Orthorhombic Mg3Hg3Zn2Se8 from first principles

Mg3Hg3Zn2Se8 was modelled from Cd3Hg3Zn2Se8 (Cmm2; itself made from Cd3ZnSe4 by substitution) by replacing Cd by Mg.

Method
The geometry is from PBEsol (420 eV cutoff) under symmetry constraints. Single-point runs followed with the hybrid HSE06. Values from the machine-learned potential PET-OMat-S follow a separate relaxation.

Computing times, on virtual CPUs of a shared Intel Xeon (Granite Rapids) server
Method | k-points | One run
PBEsol | 4×4×2 | 3 min on 1 CPU
r2SCAN | 4×4×2 | 71 s on 2 CPUs
HSE06 | 2×2×1 | 6.4 min on 1 CPU
PET-OMat-S | n/a | under 1 s on 1 CPU
One run is the wall time to compute the 16-atom cell from scratch, at fixed geometry with those k-points, plus any analysis of its bands, orbitals and charges, which differs between methods.

Spin-orbit coupling is left out of the properties listed below, though the crystal holds Hg.

Structure
The crystal is orthorhombic (Cmm2). Its primitive cell in POSCAR format:
Mg3Hg3Zn2Se8
1.0
0.0058 -5.9471 0
-5.9471 0.0054 0
0 0 -11.8055
Zn Se Mg Hg
2 8 3 3
Direct
0 0 0.0033
0 0 0.4937
0.756 0.756 0.3774
0.244 0.244 0.3774
0.2343 0.7657 0.1275
0.7657 0.2343 0.1275
0.7624 0.7624 0.8829
0.2376 0.2376 0.8829
0.2405 0.7595 0.6116
0.7595 0.2405 0.6116
0 0.5 0.2521
0.5 0 0.2521
0.5 0.5 0.4973
0.5 0.5 0.0074
0 0.5 0.7476
0.5 0 0.7476

Stability
At 0 K, PBEsol finds no imaginary vibration at the zone centre.

Properties
Property | Method and value
Band gap (eV) | PBEsol gives 0.58, HSE06 gives 1.58
Formation energy (eV/atom) | PBEsol gives −0.685, PET-OMat-S gives −0.705
Volume per atom (Å³) | PBEsol gives 26.10, PET-OMat-S gives 27.45
Bulk modulus (GPa) | PBEsol gives 53, PET-OMat-S gives 46
Harmonic-mean electron mass (m_e) | PBEsol gives 0.072
Harmonic-mean hole mass (m_e) | PBEsol gives 0.20

In PBEsol the gap is direct; the valence edge is mainly Se p.